Computed properties of ScIrNiGe2 (I-4m2)

This crystal was derived from ScCoNiGe2 (I-4m2) by replacing Co by Ir.

Method
We optimised the atoms and lattice with plane-wave PBEsol in VASP, keeping the symmetry. For comparison we relaxed it with the machine-learned potential SevenNet-0.

Computing times, on virtual CPUs of a shared Intel Xeon server
Method | k-points | One run
PBEsol (VASP) | 10×10×10 | not given
OFR2 (VASP) | 10×10×10 | not given
r2SCAN (GPAW) | 10×10×10 | 14 min on 6 CPUs
SevenNet-0 | n/a | under 1 s on 1 CPU
PBEsol+DMFT (w2dynamics) | 12×12×12 | not given
One run is the wall time to compute the 5-atom cell from scratch, at fixed geometry with those k-points, plus any analysis of its bands, orbitals and charges, which differs between methods. DMFT's k-points and times are for primitive cells, which can have fewer atoms, and one run covers its bands and all the iterations of its loop.

The properties listed below are for a state with no moment on Ni. The density of states is a broadened average over interpolated bands, and can be 20% or more from the value at the Fermi level itself.

Properties
Property | PBEsol | SevenNet-0
Formation energy (eV/atom) | −0.603 | −0.631
Volume per atom (Å³) | 15.61 | 16.28
Density of states at E_F (states/eV per atom) | 0.70 | n/a

It has no band gap in PBEsol, and the states at the Fermi level are mainly Ni d, Ir d and Sc d. Dynamical mean-field theory (PBEsol+DMFT in w2dynamics; U = 8.5 eV and J = 0.93 eV on Ni d) describes the paramagnet at 600 K. Such results depend on U and J. The paramagnet is a Fermi liquid. It has a mass enhancement of 1.1 and no large unscreened d moment.

Stability
At 0 K, SevenNet-0 finds it unstable, with imaginary vibration at the zone centre (down to 31i cm⁻¹).

Structure
{"space_group": "I-4m2 (No. 119)", "abc_angstrom": [3.882, 3.882, 10.364], "angles": [90, 90, 90], "sites": [["Sc", "2a", 0, 0, 0], ["Ir", "2c", 0, 0.5, 0.25], ["Ni", "2d", 0.5, 0, 0.25], ["Ge", "4e", 0, 0, 0.3849]]}